Ga4Al3As7 (Cm)

The starting structure is that of GaAs (F-43m), with 3/7 of the Ga replaced by Al in one ordered arrangement.

GPAW relaxed the cell in LDA, with GPAW's LDA PAW data sets, plane waves to 350 eV, Gaussian smearing of 0.02 eV. That geometry also served for the hybrid HSE06@PBE (GPAW). A copy was also relaxed with the machine-learned potential MACE-MPA-0.

Computing times, on virtual CPUs of a shared server
Method | k-points | One run
LDA (GPAW) | 6×6×2 | 4.1 min on 2 CPUs
HSE06@PBE (GPAW) | 4×4×1 | 2.8 min on 2 CPUs
MACE-MPA-0 | n/a | under 1 s on 1 CPU
One run is the wall time to compute the 14-atom cell from scratch, at fixed geometry with those k-points, plus any analysis of its bands, orbitals and charges, which differs between methods.

Band gap (eV): LDA gives 1.06, HSE06@PBE gives 1.95
Formation energy (eV/atom): LDA gives −0.378, MACE-MPA-0 gives −0.411
Volume per atom (Å³): LDA gives 22.35, MACE-MPA-0 gives 23.53
Bulk modulus (GPa): MACE-MPA-0 gives 73

In LDA the gap is direct; the valence edge is mainly As p; the conduction edge is mainly As s and Ga s.

The measured band gap is 1.937 eV at 293 K (Papatryfonos et al., 2021; on samples of about this composition whose sites are disordered), while HSE06@PBE gives 1.95 eV.

At 0 K, MACE-MPA-0 finds no imaginary vibration in a supercell of 56 atoms.

The crystal is monoclinic (Cm). Its primitive cell in POSCAR format:
Ga4Al3As7
1.0
-1.9947 0.6573 -6.5724
1.9942 0.6573 -6.5725
0.0001 -11.9374 0.0005
Al Ga As
3 4 7
Direct
0.286 0.286 0.1432
0.1425 0.1425 0.5717
0.5714 0.5714 0.2857
0 0 0.9995
0.4287 0.4286 0.7144
0.8574 0.8574 0.4288
0.7139 0.714 0.8572
0.6073 0.6073 0.6783
0.036 0.036 0.3926
0.4643 0.4644 0.1071
0.8926 0.8926 0.8212
0.3211 0.3211 0.5359
0.75 0.75 0.2498
0.1788 0.1788 0.9647